Relaxed structures from a DFT study of interstitial Zn in MgF2 (P42/mnm)

They can include metastable forms and reference structures, such as a clean host or a free molecule. Learned potentials proposed many of the starting structures, and made any amorphous part.

A periodic cell (F128Mg64Zn, charge +2), relaxed in r2SCAN:
193
Lattice="-9.2388 -9.2388 0 9.2388 -9.2388 0 0 -9.2388 12.1788" pbc="T T T"
Mg 0.001 -18.482 0.013
F 3.134 -15.28 0.017
Mg 4.454 -13.889 0.042
F 1.424 -12.469 0.003
F 7.833 -10.657 0.038
Mg 0.119 -9.257 0.033
Mg 4.617 -9.229 0.004
F 1.466 -7.838 0.003
F 3.228 -5.989 0.004
F 1.446 -3.225 0.015
Mg -4.772 -9.248 0.089
Mg 0.175 -4.651 0.073
F -3.328 -7.855 0.171
F -0.904 -17.572 1.521
Mg -2.301 -16.16 1.512
F -3.695 -14.753 1.505
F 0.883 -14.765 1.516
F -5.51 -12.929 1.518
F -0.907 -12.903 1.494
F 3.734 -12.907 1.534
Mg -2.313 -11.513 1.516
Mg 2.313 -11.537 1.536
F -8.33 -10.162 1.524
F 5.53 -10.233 1.474
F -3.752 -10.144 1.519
F -0.88 -8.267 1.462
F 3.746 -8.336 1.522
Mg 2.369 -6.938 1.54
F -3.728 -5.508 1.49
F -0.865 -3.731 1.5
Mg 2.245 -16.176 1.553
Mg 6.966 -11.588 1.556
Mg -6.914 -11.543 1.555
F 0.918 -10.15 1.55
F -5.594 -8.329 1.581
Mg -2.287 -6.869 1.554
F 0.938 -5.569 1.575
F -3.2 -17.093 3.023
F -1.405 -15.241 3.032
F 3.212 -15.247 3.03
Mg -4.6 -13.846 3.037
Mg -0.009 -13.841 3.028
F -7.829 -12.461 3.05
F 1.409 -12.462 3.034
F 6.045 -12.487 3.037
F -3.206 -12.444 3.029
F -1.413 -10.592 3.02
F 3.235 -10.632 3.038
F 7.845 -10.648 3.047
Mg 4.647 -9.255 3.03
Mg 0 -9.207 3.049
F -3.208 -7.822 3.038
F 1.419 -7.837 3.037
F 3.243 -6.008 3.048
Mg -0.002 -18.479 3.055
F 1.381 -17.078 3.069
Mg 4.618 -13.861 3.068
F -6.015 -10.627 3.058
Mg -4.614 -9.225 3.081
F -1.396 -5.99 3.055
Mg 0.022 -4.616 3.085
Mg -2.309 -16.16 4.543
F 0.916 -14.761 4.543
Mg -2.3 -11.54 4.545
F 3.733 -8.318 4.542
F 0.901 -19.391 4.574
F -0.916 -17.556 4.569
F 3.727 -17.555 4.588
Mg 2.318 -16.161 4.568
F -3.704 -14.766 4.56
F 5.534 -14.769 4.569
F -5.515 -12.935 4.559
F -0.899 -12.925 4.55
F 3.723 -12.935 4.57
F 8.341 -12.93 4.578
Mg -6.925 -11.54 4.576
Mg 2.314 -11.538 4.551
Mg 6.94 -11.546 4.582
F 0.902 -10.15 4.554
F 5.547 -10.151 4.552
F -3.695 -10.15 4.576
F -0.914 -8.316 4.56
Mg -2.31 -6.925 4.586
Mg 2.324 -6.925 4.561
F 0.919 -5.527 4.586
Mg 0.019 -13.85 6.043
Mg 4.629 -9.226 6.049
Mg -0.007 -23.083 6.1
F -1.412 -19.836 6.106
Mg -0.003 -18.448 6.079
F -3.207 -17.059 6.091
F 1.413 -17.075 6.091
F -6.024 -15.247 6.101
F -1.396 -15.226 6.074
F 3.241 -15.246 6.08
F 7.835 -15.243 6.096
Mg -4.62 -13.859 6.062
Mg 4.637 -13.846 6.092
F -7.829 -12.462 6.094
F -3.192 -12.482 6.09
F 1.411 -12.458 6.079
F 6.033 -12.446 6.099
F -6.008 -10.632 6.091
F -1.394 -10.645 6.08
F 3.227 -10.627 6.07
Mg -4.596 -9.255 6.098
Mg 0 -9.239 6.074
F -3.203 -7.855 6.107
F 1.385 -7.839 6.06
F -5.592 -17.569 7.549
F -0.906 -22.145 7.633
Mg -2.313 -20.754 7.613
Mg 2.311 -20.776 7.596
F -3.749 -19.381 7.612
F 0.918 -19.388 7.577
F 3.74 -17.574 7.604
Mg -6.991 -16.178 7.577
Mg 2.365 -16.175 7.587
Mg 6.939 -16.162 7.616
Mg -2.287 -16.105 7.575
F -8.354 -14.768 7.612
F 0.937 -14.804 7.553
F 5.544 -14.754 7.622
F -3.727 -14.743 7.641
F -0.866 -12.964 7.627
F -5.505 -12.907 7.594
F 3.728 -12.928 7.611
Mg -2.273 -11.581 7.571
Mg 2.327 -11.541 7.574
F 0.911 -10.161 7.604
F -0.903 -8.332 7.608
F -0.883 -17.506 7.666
F -3.711 -10.23 7.655
Mg -4.771 -18.486 9.041
F -3.328 -17.09 8.959
Mg -0.003 -23.094 9.13
F 1.423 -21.708 9.126
F 3.213 -19.868 9.134
Mg 0.117 -18.494 9.094
Mg 4.61 -18.464 9.123
F -7.84 -17.113 9.133
F 1.462 -17.072 9.125
F 6.031 -17.095 9.134
F -6.103 -15.281 9.113
F 7.843 -15.258 9.142
F 3.225 -15.228 9.124
Mg -4.788 -13.885 9.088
Mg 0.172 -13.884 9.055
Mg 4.641 -13.837 9.131
F 1.445 -12.461 9.113
F -1.407 -10.654 9.091
F 3.193 -10.653 9.148
Mg 0.003 -9.241 9.114
F -3.223 -21.63 9.157
F -1.418 -19.77 9.162
F -1.454 -15.114 9.189
F -3.067 -12.708 9.336
F 0.896 -24.01 10.653
F -0.881 -22.155 10.653
F 3.71 -22.177 10.656
Mg -2.264 -20.791 10.653
Mg 2.311 -20.787 10.654
F 0.937 -19.401 10.653
F 5.495 -19.408 10.652
F -3.6 -19.167 10.654
F -5.512 -17.559 10.655
F 3.736 -17.559 10.655
F 8.308 -17.616 10.653
F -0.716 -17.533 10.653
Zn -2.563 -17.348 10.654
Mg -6.983 -16.189 10.654
Mg 2.367 -16.159 10.654
Mg 6.931 -16.167 10.654
F -3.947 -14.909 10.655
F 0.928 -14.775 10.652
F 5.542 -14.75 10.653
Mg -2.264 -14.145 10.653
F -0.808 -12.917 10.655
F 3.722 -12.931 10.654
Mg 2.3 -11.566 10.654
Mg -2.261 -11.349 10.653
F 0.87 -10.194 10.654
F -3.066 -12.707 11.976
F -3.224 -21.627 12.15
F -1.418 -19.769 12.145
F -1.455 -15.118 12.115
F -1.395 -24.496 12.166
Mg -4.597 -23.076 12.175
Mg -0.004 -23.093 12.176
F -6.047 -19.893 12.161
F 3.213 -19.867 12.176
F -7.842 -17.113 12.176
F 6.033 -17.096 12.172

A periodic cell (F128Mg64Zn), relaxed in r2SCAN:
193
Lattice="-9.2388 -9.2388 0 9.2388 -9.2388 0 0 -9.2388 12.1788" pbc="T T T"
F -1.397 -6.012 0.006
F -3.225 -3.234 0.004
Zn -6.913 -9.236 0.703
F -0.95 -17.584 1.543
Mg -2.315 -16.155 1.518
F -3.698 -14.767 1.506
F -0.925 -12.953 1.508
F 3.701 -12.96 1.521
Mg -2.311 -11.562 1.519
Mg 2.304 -11.55 1.521
Mg 6.928 -11.552 1.534
F 0.905 -10.152 1.519
F 5.517 -10.158 1.518
F -3.68 -10.13 1.544
F -0.899 -8.328 1.52
F 3.71 -8.336 1.519
Mg -2.312 -6.936 1.537
Mg 2.313 -6.935 1.522
F -3.71 -5.53 1.53
F 0.918 -5.524 1.522
F -0.909 -3.71 1.528
Mg 2.339 -15.997 1.567
F 0.918 -14.686 1.551
F -5.544 -13.048 1.557
Mg -6.936 -11.712 1.553
F -8.639 -10.439 1.618
F -5.208 -7.981 1.662
F -3.224 -17.071 3.045
F 1.39 -17.059 3.028
F -1.404 -15.25 3.041
F -3.222 -12.468 3.041
F 6.018 -12.47 3.048
F -6.006 -10.661 3.036
F -1.399 -10.649 3.044
F 3.221 -10.639 3.039
Mg -0.003 -9.244 3.045
Mg 4.621 -9.24 3.044
F 1.397 -7.846 3.04
F -1.396 -6.012 3.048
Mg -0.045 -18.494 3.069
F 3.179 -15.168 3.121
Mg -4.601 -13.892 3.058
Mg -0.021 -13.83 3.056
Mg 4.629 -13.849 3.056
F -7.81 -12.529 3.101
F 1.391 -12.443 3.054
F 7.748 -10.61 3.094
Mg -4.579 -9.215 3.07
F -3.116 -7.878 3.102
F 3.228 -6.043 3.055
Mg -0.007 -4.631 3.053
F 0.907 -19.393 4.568
F -0.908 -17.557 4.58
F 3.705 -17.562 4.572
Mg -2.304 -16.166 4.567
Mg 2.29 -16.169 4.582
F -3.7 -14.775 4.578
F 0.887 -14.769 4.57
F 5.537 -14.774 4.568
F -5.516 -12.954 4.569
F -0.922 -12.942 4.577
F 3.726 -12.928 4.576
F 8.323 -12.949 4.568
Mg -2.319 -11.55 4.566
Mg 6.906 -11.56 4.585
Mg -6.917 -11.55 4.578
Mg 2.316 -11.545 4.566
F -3.715 -10.158 4.581
F 0.915 -10.153 4.564
F 5.509 -10.157 4.575
F -0.884 -8.325 4.579
F 3.706 -8.331 4.564
Mg -2.282 -6.923 4.587
Mg 2.304 -6.939 4.567
F 0.898 -5.549 4.573
F -1.409 -19.88 6.091
Mg -0.007 -18.486 6.093
Mg 4.62 -18.472 6.093
F -3.219 -17.079 6.084
F 1.388 -17.085 6.09
F -6.022 -15.26 6.083
F -1.4 -15.256 6.088
F 3.211 -15.262 6.094
Mg -9.235 -13.854 6.084
Mg -4.622 -13.861 6.091
Mg -0.003 -13.856 6.091
Mg 4.615 -13.87 6.084
F -7.836 -12.458 6.09
F -3.224 -12.462 6.087
F 1.402 -12.461 6.083
F 6.012 -12.469 6.098
F -6.016 -10.635 6.09
F -1.402 -10.641 6.085
F 3.219 -10.633 6.089
Mg 0.006 -9.25 6.085
Mg 4.616 -9.234 6.083
F -3.213 -7.842 6.092
F 1.402 -7.85 6.09
F -1.39 -6.017 6.101
F -0.918 -22.184 7.594
Mg -2.319 -20.789 7.61
Mg 2.313 -20.783 7.608
F -3.711 -19.387 7.599
F 0.914 -19.387 7.604
F -5.533 -17.563 7.6
F -0.913 -17.572 7.611
F 3.697 -17.576 7.602
Mg -6.937 -16.168 7.601
Mg -2.307 -16.167 7.603
Mg 2.298 -16.179 7.608
Mg 6.936 -16.175 7.61
F -8.331 -14.766 7.604
F -3.709 -14.77 7.605
F 0.907 -14.771 7.609
F 5.536 -14.78 7.593
F 3.709 -12.959 7.604
F -5.532 -12.949 7.609
F -0.916 -12.95 7.605
Mg -2.315 -11.551 7.602
Mg 2.319 -11.554 7.6
F 0.916 -10.159 7.602
F -3.712 -10.15 7.61
F -0.909 -8.338 7.603
Mg -0.012 -23.074 9.11
F -3.224 -21.711 9.127
F 1.389 -21.675 9.115
F -1.382 -19.897 9.12
F 3.218 -19.876 9.13
Mg -4.616 -18.466 9.108
Mg 0.002 -18.487 9.128
Mg 4.61 -18.474 9.127
F -7.842 -17.086 9.128
F -3.214 -17.064 9.122
F 1.395 -17.086 9.132
F 5.995 -17.064 9.12
F -6.013 -15.261 9.112
F 3.228 -15.294 9.113
F 7.839 -15.254 9.127
F -1.395 -15.25 9.12
Mg -4.621 -13.866 9.126
Mg -0.002 -13.854 9.126
Mg 4.628 -13.894 9.106
F -3.229 -12.47 9.117
F 1.385 -12.455 9.11
F -1.405 -10.66 9.124
F 3.222 -10.638 9.129
Mg -0.001 -9.259 9.112
F 0.946 -23.915 10.594
F 3.715 -22.187 10.648
Mg -2.299 -20.804 10.64
Mg 2.306 -20.794 10.649
F -3.628 -19.358 10.579
F 5.511 -19.397 10.64
F -0.895 -17.564 10.643
F 8.243 -17.606 10.581
F -5.489 -17.544 10.645
Mg -2.283 -16.153 10.638
Mg 2.308 -16.169 10.65
Mg 6.913 -16.159 10.641
Mg -6.949 -16.127 10.627
F 0.904 -14.771 10.648
F 3.659 -13.067 10.584
Mg -2.341 -11.572 10.636
Mg 2.328 -11.603 10.625
F -0.919 -22.191 10.651
F 0.909 -19.392 10.655
F 3.705 -17.572 10.655
F -3.704 -14.77 10.652
F 5.537 -14.77 10.651
F -0.919 -12.953 10.652
F 0.875 -10.168 10.662
F 1.068 -25.995 12.07
F -5.675 -20.257 12.06
F 7.75 -19.88 12.148
Mg -4.441 -18.509 12.133
Mg 9.051 -18.457 12.137
F -3.136 -17.086 12.15
F -1.395 -24.507 12.165
F 3.2 -24.466 12.154
Mg 0.005 -23.108 12.161
F -3.225 -21.696 12.166
F 1.396 -21.693 12.175
F -1.415 -19.871 12.173
F 3.217 -19.885 12.175
Mg -0.001 -18.478 12.174
Mg 4.615 -18.485 12.172
F 1.399 -17.079 12.176
F 6.026 -17.09 12.174
F 3.222 -15.274 12.176
Mg -4.612 -13.86 12.175
Mg -0.009 -13.863 12.175
Mg 4.608 -13.851 12.159
F 1.41 -12.489 12.157

A periodic cell (F128Mg64Zn, charge +1, atomic moments summing to 0.6 μB), relaxed in r2SCAN:
193
Lattice="-9.2388 -9.2388 0 9.2388 -9.2388 0 0 -9.2388 12.1788" pbc="T T T"
F 3.151 -15.259 0.021
Mg 4.464 -13.819 0.05
F 1.408 -12.462 0.012
F -1.404 -10.599 0.009
F 3.21 -10.626 0.008
Mg 0.083 -9.271 0.038
Mg 4.612 -9.232 0.002
F 1.442 -7.837 0.015
F 3.211 -5.994 -0.001
F 1.44 -3.199 0.004
F -1.399 -1.429 0
Mg -0.005 -0.008 0.004
Mg -4.738 -9.279 0.082
Mg 0.176 -4.605 0.109
F -1.367 -5.82 0.161
F -3.339 -7.978 0.345
F -0.913 -17.577 1.513
Mg -2.305 -16.165 1.507
Mg 2.261 -16.185 1.54
F -3.705 -14.761 1.507
F 0.89 -14.772 1.514
F -5.523 -12.941 1.521
F -0.916 -12.93 1.504
Mg 6.945 -11.58 1.533
Mg -2.322 -11.541 1.526
Mg 2.3 -11.531 1.535
F -8.333 -10.162 1.521
F 5.528 -10.2 1.488
F -0.871 -8.285 1.509
F 3.736 -8.333 1.523
Mg 2.353 -6.941 1.543
F -3.743 -5.512 1.501
F -0.828 -3.663 1.546
F 3.704 -12.905 1.564
Mg -6.915 -11.539 1.563
F -3.793 -10.227 1.558
F 0.916 -10.149 1.56
F -5.628 -8.378 1.582
Mg -2.303 -6.902 1.587
F 0.97 -5.534 1.598
Mg -0.008 -18.484 3.046
F -3.21 -17.09 3.016
F 3.213 -15.262 3.033
F -1.404 -15.249 3.024
Mg -4.611 -13.855 3.041
Mg -0.006 -13.851 3.025
F -3.204 -12.472 3.049
F 1.398 -12.46 3.036
F 6.037 -12.486 3.036
F -1.419 -10.611 3.035
F 3.222 -10.628 3.041
F 7.829 -10.637 3.04
Mg 4.638 -9.252 3.035
F 1.412 -7.842 3.048
F 1.373 -17.077 3.062
Mg 4.618 -13.869 3.066
F -7.826 -12.463 3.061
F -6.028 -10.638 3.076
Mg -4.622 -9.241 3.077
Mg -0.01 -9.219 3.059
F -3.22 -7.838 3.087
F -1.403 -5.993 3.082
F 3.242 -6.021 3.055
Mg 0.012 -4.612 3.095
Mg -2.31 -16.165 4.531
F 0.918 -14.765 4.539
F -0.899 -12.93 4.543
Mg 2.308 -11.544 4.548
F 3.718 -8.326 4.545
F 0.895 -19.396 4.567
F -0.915 -17.56 4.558
F 3.716 -17.568 4.588
Mg 2.316 -16.17 4.564
F -3.709 -14.774 4.557
F 5.529 -14.774 4.574
F -5.524 -12.945 4.564
F 3.715 -12.943 4.568
F 8.337 -12.932 4.589
Mg -6.932 -11.549 4.584
Mg -2.306 -11.548 4.563
Mg 6.932 -11.547 4.568
F -3.709 -10.165 4.583
F 0.894 -10.155 4.564
F 5.531 -10.161 4.55
F -0.917 -8.321 4.574
Mg -2.314 -6.929 4.601
Mg 2.315 -6.931 4.568
F 0.915 -5.529 4.594
F -3.217 -17.074 6.044
F -1.4 -15.229 6.05
Mg 0.015 -13.848 6.037
Mg -0.011 -23.092 6.107
F 1.395 -21.701 6.095
F -1.419 -19.852 6.098
F 3.22 -19.87 6.091
Mg -0.008 -18.459 6.072
F 1.412 -17.08 6.083
F -6.028 -15.261 6.099
F 3.244 -15.261 6.077
F 7.832 -15.252 6.108
Mg -4.621 -13.87 6.066
Mg 4.628 -13.854 6.091
F -3.199 -12.489 6.096
F 1.415 -12.459 6.071
F 6.034 -12.47 6.083
F -1.41 -10.638 6.092
F 3.212 -10.632 6.056
Mg -4.604 -9.255 6.098
Mg -0.01 -9.245 6.086
Mg 4.618 -9.236 6.057
F -3.212 -7.854 6.116
F 1.372 -7.838 6.07
Mg -2.302 -16.139 7.545
F 0.974 -14.769 7.532
F -0.919 -22.169 7.627
Mg -2.324 -20.778 7.607
Mg 2.298 -20.773 7.597
F -3.793 -19.463 7.574
F 0.916 -19.388 7.573
F -5.625 -17.613 7.553
F 3.733 -17.574 7.609
F -0.87 -17.523 7.621
Mg -6.978 -16.185 7.591
Mg 2.354 -16.18 7.588
Mg 6.931 -16.167 7.625
F -8.351 -14.774 7.617
F -3.743 -14.751 7.632
F 5.533 -14.762 7.624
F -5.536 -12.908 7.567
F -0.826 -12.9 7.587
F 3.717 -12.938 7.611
Mg -2.294 -11.581 7.6
Mg 2.326 -11.535 7.57
F -3.713 -10.204 7.644
F 0.906 -10.16 7.611
F -0.914 -8.339 7.62
F -3.335 -17.217 8.789
F -1.363 -15.06 8.97
Mg 0.178 -13.843 9.023
Mg -0.007 -23.094 9.135
F 1.406 -21.701 9.12
F 3.21 -19.868 9.124
F -1.402 -19.838 9.123
Mg -4.737 -18.516 9.052
Mg 0.082 -18.507 9.093
Mg 4.611 -18.473 9.13
F -7.849 -17.102 9.142
F 1.441 -17.073 9.117
F 6.022 -17.092 9.14
F -6.089 -15.259 9.111
F 7.838 -15.259 9.144
F 3.212 -15.233 9.133
Mg -4.777 -13.818 9.084
Mg 4.632 -13.845 9.134
F 1.441 -12.435 9.127
F -1.4 -10.667 9.132
F 3.196 -10.663 9.144
Mg -0.005 -9.246 9.128
F -3.229 -21.655 9.161
F -3.135 -12.604 9.218
F 0.901 -24.005 10.655
F -0.895 -22.163 10.655
F 3.662 -22.125 10.656
Mg -2.275 -20.768 10.655
Mg 2.292 -20.771 10.656
F 0.946 -19.413 10.654
F 5.499 -19.403 10.655
F -3.611 -19.203 10.656
F -0.718 -17.669 10.656
F -5.523 -17.573 10.656
F 3.72 -17.561 10.655
F 8.31 -17.599 10.655
Zn -2.601 -17.132 10.658
Mg -6.958 -16.177 10.655
Mg 2.329 -16.17 10.656
Mg 6.928 -16.169 10.655
F 0.89 -14.762 10.655
F 5.529 -14.763 10.655
F -3.984 -14.696 10.655
Mg -2.136 -14.565 10.653
F -0.931 -13.035 10.656
F 3.712 -12.94 10.655
Mg 2.313 -11.55 10.656
Mg -2.318 -11.457 10.655
F 0.887 -10.18 10.656
F -3.229 -21.654 12.15
F -3.136 -12.601 12.094
F -1.399 -24.497 12.166
Mg -4.607 -23.085 12.176
Mg -0.005 -23.094 12.176
F -6.043 -19.904 12.169
F -7.849 -17.102 12.168
F 6.023 -17.09 12.171

A periodic cell (F52Mg26Zn, charge +2), relaxed in r2SCAN:
79
Lattice="9.2388 0 -3.0447 0 4.6194 -9.1341 4.6194 9.2388 0" pbc="T T T"
Mg 6.941 6.93 -10.675
F 10.125 8.396 -10.656
F 8.293 10.143 -10.667
Mg 11.542 11.494 -10.666
F 10.218 12.941 -10.694
F 8.326 5.49 -10.607
Mg 4.648 4.416 -9.194
F 1.335 5.981 -9.193
F 7.911 7.814 -9.192
Mg 4.598 9.384 -9.192
Mg 9.262 4.492 -9.117
F 10.581 5.981 -9.061
Mg 9.229 9.303 -9.138
F 6.002 10.673 -9.132
F 10.618 10.67 -9.113
F 7.873 12.356 -9.135
F 12.49 12.367 -9.141
F 5.948 6.085 -8.975
F 3.318 7.704 -8.967
F 0.96 3.719 -7.621
F 5.568 3.733 -7.608
F 3.542 5.319 -7.609
F 8.372 5.399 -7.597
Mg 1.924 6.838 -7.607
Zn 4.629 6.891 -7.618
Mg 7.332 6.958 -7.599
F 10.165 8.303 -7.647
F 5.716 8.467 -7.602
F 3.688 10.063 -7.599
F 8.295 10.074 -7.588
F 12.894 10.088 -7.564
Mg 6.938 11.516 -7.605
Mg 11.571 11.539 -7.588
F 5.933 6.089 -6.252
F 3.314 7.698 -6.248
F 3.254 3.121 -6.076
F 7.878 3.167 -6.067
Mg 9.303 4.525 -6.056
F 10.623 5.988 -6.085
Mg 9.296 9.248 -6.073
F 6 10.674 -6.078
F 10.614 10.683 -6.085
Mg 4.653 4.412 -6.016
F 7.914 7.815 -6.012
Mg 4.611 9.37 -6.017
F 3.74 5.475 -4.621
F 8.282 5.486 -4.618
Mg 11.525 6.915 -4.573
F 5.501 8.297 -4.62
F 10.195 8.346 -4.563
F 8.34 10.115 -4.559
F 12.916 10.066 -4.556
Mg 2.337 2.256 -4.54
Mg 6.968 2.259 -4.546
F 0.962 3.652 -4.545
F 5.602 3.691 -4.513
F 10.214 3.688 -4.504
Mg 2.316 6.86 -4.536
Mg 6.941 6.937 -4.535
Mg 9.194 4.647 -3.064
F 6.001 6.01 -3.06
F 10.618 6.004 -3.053
F 3.232 7.78 -3.065
Mg 9.254 9.229 -3.055
F 1.403 1.341 -3.046
F 6.019 1.397 -3.01
F 3.255 3.162 -3.017
F 7.873 3.185 -3.036
Mg 4.628 4.585 -3.037
F 12.498 7.729 -3.034
F 7.849 7.834 -3.032
Mg 4.617 9.184 -3.021
Mg 13.816 9.164 -3.045
F 3.655 5.485 -1.563
F 3.751 0.872 -1.452
Mg 2.314 2.235 -1.543
Mg 6.916 6.917 -1.537
F 5.533 8.299 -1.516
F 5.514 3.699 -1.45

A periodic cell (F52Mg26Zn, charge +1, atomic moments summing to 0.7 μB), relaxed in r2SCAN:
79
Lattice="9.2388 0 -3.0447 0 4.6194 -9.1341 4.6194 9.2388 0" pbc="T T T"
Mg 6.947 7.009 -10.661
F 8.296 10.06 -10.683
Mg 11.553 11.479 -10.655
F 10.241 12.963 -10.718
F 8.259 5.525 -10.598
F 10.204 8.427 -10.632
F 10.658 6.032 -9.182
Zn 2.32 4.623 -9.133
Mg 4.956 4.579 -9.135
Mg 9.247 4.629 -9.118
F 6.075 6.106 -9.13
F 1.121 6.307 -9.14
F 3.237 7.832 -9.138
F 7.885 7.858 -9.136
Mg 4.63 9.244 -9.136
Mg 9.256 9.261 -9.118
F 6.024 10.655 -9.133
F 10.627 10.677 -9.108
F 8.141 12.18 -9.131
F 12.465 12.454 -9.149
F 3.756 5.547 -7.668
F 5.497 12.937 -7.663
F 8.323 5.536 -7.624
Mg 6.979 6.982 -7.597
Mg 2.325 7.063 -7.569
F 10.193 8.342 -7.619
F 5.571 8.369 -7.615
F 3.712 10.108 -7.601
F 8.312 10.062 -7.57
F 12.963 10.133 -7.615
Mg 6.944 11.422 -7.568
Mg 11.599 11.53 -7.595
F 5.633 3.742 -7.548
F 3.221 3.218 -6.134
F 7.874 3.207 -6.083
Mg 4.635 4.631 -6.078
Mg 9.215 4.648 -6.106
F 10.614 6.037 -6.116
F 6.009 6.062 -6.105
F 3.271 7.83 -6.058
F 7.885 7.83 -6.066
Mg 4.648 9.225 -6.074
Mg 9.283 9.22 -6.076
F 6.005 10.644 -6.058
F 10.624 10.661 -6.099
Mg 2.32 2.314 -4.568
Mg 6.899 2.338 -4.587
F 0.925 3.721 -4.571
F 5.534 3.735 -4.566
F 10.187 3.805 -4.612
F 3.688 5.516 -4.586
F 8.306 5.525 -4.563
Mg 2.317 6.926 -4.562
Mg 6.942 6.941 -4.575
Mg 11.519 6.886 -4.585
F 10.175 8.331 -4.557
F 5.572 8.352 -4.552
F 8.335 10.146 -4.566
F 12.866 10.126 -4.633
F 3.256 3.223 -3.079
F 7.873 3.19 -3.074
Mg 4.611 4.643 -3.062
Mg 9.244 4.606 -3.064
F 5.988 6.039 -3.079
F 12.423 7.763 -3.053
Mg 4.625 9.236 -3.06
Mg 9.252 9.238 -3.063
F 1.42 1.41 -3.002
F 6.035 1.413 -3.033
F 10.616 6.009 -3.046
F 3.251 7.806 -3.032
F 7.842 7.835 -3
Mg 13.542 9.289 -3.047
Mg 2.317 2.445 -1.568
Mg 6.936 6.804 -1.568
F 3.761 0.929 -1.473
F 5.55 3.762 -1.537
F 3.688 5.499 -1.522
F 5.504 8.321 -1.467

A periodic cell (F52Mg26Zn, charge +1, atomic moments summing to 0.6 μB), relaxed in r2SCAN:
79
Lattice="9.2388 0 -3.0447 0 4.6194 -9.1341 4.6194 9.2388 0" pbc="T T T"
Mg 11.59 11.391 -10.77
F 10.34 12.912 -10.824
Mg 6.99 7.072 -10.703
F 10.13 8.428 -10.697
F 8.296 10.142 -10.675
F 8.263 5.485 -10.635
Mg 9.327 4.655 -9.153
F 6.123 6.258 -9.157
F 3.193 7.805 -9.151
Mg 4.597 9.192 -9.163
F 12.37 12.513 -9.155
Mg 6.155 4.408 -9.119
Zn 3.611 4.913 -9.134
F 1.512 5.937 -9.121
F 10.518 6.161 -9.111
F 7.916 7.901 -9.142
Mg 9.248 9.31 -9.132
F 5.942 10.584 -9.14
F 10.652 10.706 -9.141
F 7.696 12.27 -9.137
F 8.183 5.443 -7.701
F 0.903 3.705 -7.61
Mg 11.546 6.964 -7.607
Mg 2.238 7.074 -7.554
Mg 6.993 7.062 -7.586
F 5.546 8.358 -7.612
F 10.179 8.405 -7.614
F 3.716 10.078 -7.605
F 8.312 10.129 -7.589
F 12.975 10.102 -7.621
Mg 6.864 11.454 -7.59
Mg 11.594 11.384 -7.51
F 5.712 3.656 -7.433
F 3.513 5.647 -7.28
F 7.898 3.143 -6.076
F 3.214 3.198 -6.123
Mg 9.2 4.62 -6.123
F 10.574 6.046 -6.138
F 6.017 6.059 -6.133
F 7.881 7.838 -6.064
F 3.173 7.928 -6.057
Mg 4.649 9.197 -6.074
Mg 9.248 9.238 -6.077
F 5.974 10.638 -6.066
Mg 4.623 4.62 -6.05
F 10.657 10.588 -6.026
Mg 2.31 2.314 -4.583
F 0.893 3.736 -4.605
F 5.533 3.708 -4.554
F 10.103 3.761 -4.574
F 8.281 5.527 -4.62
F 3.687 5.553 -4.563
Mg 6.92 6.932 -4.572
Mg 11.54 6.92 -4.618
F 5.556 8.332 -4.552
F 10.166 8.325 -4.575
F 8.318 10.147 -4.594
Mg 6.929 2.303 -4.548
F 12.961 10.139 -4.533
F 1.296 1.484 -3.088
F 7.878 3.237 -3.085
F 3.154 3.302 -3.102
Mg 4.583 4.633 -3.067
Mg 9.188 4.683 -3.087
F 5.981 6.013 -3.086
F 10.627 5.993 -3.118
F 12.523 7.747 -3.077
Mg 9.248 9.231 -3.087
Mg 13.835 9.199 -3.052
F 6.036 1.422 -3.009
F 3.235 7.84 -3.044
F 7.86 7.793 -3.031
Mg 4.639 9.233 -3.032
F 3.528 1.02 -1.853
Mg 2.222 2.427 -1.609
F 5.532 3.748 -1.567
Mg 6.85 6.848 -1.56
F 3.663 5.495 -1.534
F 5.557 8.339 -1.522

A periodic cell (F52Mg26Zn, charge +2), relaxed in HSE06:
79
Lattice="9.2388 0 -3.0447 0 4.6194 -9.1341 4.6194 9.2388 0" pbc="T T T"
F 8.517 5.52 -10.662
Zn 6.685 5.726 -10.659
F 10.138 8.313 -10.671
Mg 6.977 8.915 -10.672
F 8.41 10.173 -10.671
Mg 11.614 11.555 -10.657
F 10.249 13.13 -10.664
F 6.159 10.361 -9.332
F 7.783 7.966 -9.207
F 10.682 10.682 -9.168
F 12.433 12.556 -9.166
Mg 9.364 4.548 -9.124
F 1.452 5.939 -9.145
F 10.677 5.98 -9.117
F 3.108 7.825 -9.135
Mg 4.457 9.19 -9.1
Mg 9.417 9.226 -9.088
F 7.786 12.409 -9.139
Mg 4.48 4.58 -9.046
F 5.919 5.968 -8.982
F 8.37 5.57 -7.686
F 8.388 10.131 -7.655
F 5.531 12.813 -7.668
F 5.468 3.659 -7.622
F 3.667 5.506 -7.563
Mg 2.285 6.892 -7.597
Mg 6.961 6.965 -7.61
F 5.491 8.302 -7.648
F 10.162 8.29 -7.589
F 3.758 10.188 -7.605
F 12.968 10.18 -7.646
Mg 6.961 11.458 -7.589
Mg 11.564 11.581 -7.615
F 3.187 3.203 -6.086
F 7.81 3.28 -6.105
Mg 4.621 4.589 -6.08
Mg 9.234 4.644 -6.129
F 6.054 5.971 -6.107
F 10.678 5.985 -6.088
F 7.829 7.847 -6.095
F 3.175 7.866 -6.107
Mg 4.628 9.186 -6.077
Mg 9.261 9.239 -6.099
F 6.034 10.561 -6.117
F 10.673 10.634 -6.099
Mg 2.264 2.256 -4.587
Mg 6.946 2.367 -4.596
F 0.886 3.647 -4.553
F 10.134 3.655 -4.624
F 8.38 5.537 -4.555
F 3.748 5.569 -4.574
Mg 2.328 6.921 -4.565
Mg 6.929 6.872 -4.611
Mg 11.536 6.969 -4.581
F 10.094 8.296 -4.561
F 8.286 10.129 -4.627
F 8.353 0.964 -4.529
F 5.493 3.707 -4.527
F 5.483 8.224 -4.535
F 5.926 1.355 -3.206
F 3.142 3.168 -3.069
Mg 4.434 4.581 -3.072
Mg 9.408 4.608 -3.128
F 7.791 7.792 -3.071
Mg 9.095 9.21 -3.14
Mg 4.558 9.26 -3.069
F 6.033 10.544 -3.054
F 7.786 3.35 -3
F 10.695 6.047 -3.024
F 3.184 7.87 -3.041
F 12.423 7.928 -3.034
F 6.152 5.74 -2.862
F 5.463 8.274 -1.568
F 3.712 0.855 -1.526
Mg 2.276 2.253 -1.547
F 5.288 3.556 -1.523
F 3.703 5.561 -1.508
Mg 6.912 7.06 -1.542
Mg 4.693 9.198 -0.043
